Relaxed structures: YWN3

In YWN3, every Y atom was replaced by Sc, La or Lu. Each began in the structure of YWN3, and the atoms and the lattice relaxed within its symmetry.

YWN3 (Pm), relaxed in PBEsol (our DFT code):
{"group": "Pm", "cell": {"a": 4.004, "b": 3.607, "c": 5.534, "beta": 110.77}, "sites": [["N", "1a", 0.3933, 0, 0.7944], ["N", "1b", 0.1651, 0.5, 0.2861], ["N", "1b", 0.8507, 0.5, 0.7046], ["W", "1b", 0.3476, 0.5, 0.6317], ["Y", "1a", 0.9985, 0, 0.0001]]}

YWN3 (Pm), relaxed in rev-vdW-DF2 (CP2K):
{"group": "Pm", "cell": {"a": 4.021, "b": 3.621, "c": 5.523, "beta": 109.79}, "sites": [["N", "1a", 0.39, 0, 0.7941], ["N", "1b", 0.174, 0.5, 0.2859], ["N", "1b", 0.8478, 0.5, 0.7033], ["W", "1b", 0.3512, 0.5, 0.631], ["Y", "1a", 0.9923, 0, 0.0027]]}

ScWN3 (Pm), relaxed in rev-vdW-DF2 (CP2K):
{"group": "Pm", "cell": {"a": 3.973, "b": 3.436, "c": 5.35, "beta": 111.48}, "sites": [["N", "1a", 0.5892, 0, 0.1748], ["N", "1b", 0.1547, 0.5, 0.3015], ["N", "1b", 0.8747, 0.5, 0.7304], ["Sc", "1a", 0.009, 0, 0.0075], ["W", "1b", 0.7107, 0.5, 0.3689]]}

LaWN3 (Pm), unstable to distortion according to a learned potential, relaxed in PBEsol (our DFT code):
{"group": "Pm", "cell": {"a": 4.016, "b": 3.921, "c": 4.049, "beta": 90.78}, "sites": [["La", "1a", 0.8796, 0, 0.1447], ["N", "1a", 0.3238, 0, 0.7153], ["N", "1b", 0.3345, 0.5, 0.1964], ["N", "1b", 0.8407, 0.5, 0.7064], ["W", "1b", 0.3766, 0.5, 0.6541]]}

LaWN3 (Pm), unstable to distortion according to a learned potential, relaxed in rev-vdW-DF2 (CP2K):
{"group": "Pm", "cell": {"a": 4.049, "b": 3.942, "c": 4.054, "beta": 90.7}, "sites": [["La", "1a", 0.878, 0, 0.1541], ["N", "1a", 0.3239, 0, 0.7118], ["N", "1b", 0.335, 0.5, 0.1958], ["N", "1b", 0.8391, 0.5, 0.7008], ["W", "1b", 0.3792, 0.5, 0.6544]]}

LuWN3 (Pm), relaxed in rev-vdW-DF2 (CP2K):
{"group": "Pm", "cell": {"a": 4.013, "b": 3.549, "c": 5.47, "beta": 110.84}, "sites": [["Lu", "1a", 0.0058, 0, 0.0006], ["N", "1a", 0.5947, 0, 0.1928], ["N", "1b", 0.1499, 0.5, 0.3006], ["N", "1b", 0.8704, 0.5, 0.7203], ["W", "1b", 0.7174, 0.5, 0.3688]]}

ScWN3 (Pm), held on the lattice of YWN3, relaxed in PBEsol (our DFT code):
{"group": "Pm", "cell": {"a": 4.005, "b": 3.607, "c": 5.535, "beta": 110.79}, "sites": [["N", "1a", 0.4009, 0, 0.8032], ["N", "1b", 0.16, 0.5, 0.2859], ["N", "1b", 0.8622, 0.5, 0.7212], ["Sc", "1a", 0.9902, 0, 0.975], ["W", "1b", 0.342, 0.5, 0.6316]]}

ScWN3 (Pm), held on the lattice of YWN3, relaxed in rev-vdW-DF2 (CP2K):
{"group": "Pm", "cell": {"a": 4.021, "b": 3.621, "c": 5.519, "beta": 109.7}, "sites": [["N", "1a", 0.3984, 0, 0.803], ["N", "1b", 0.1657, 0.5, 0.2854], ["N", "1b", 0.8594, 0.5, 0.7198], ["Sc", "1a", 0.9867, 0, 0.9779], ["W", "1b", 0.345, 0.5, 0.6307]]}
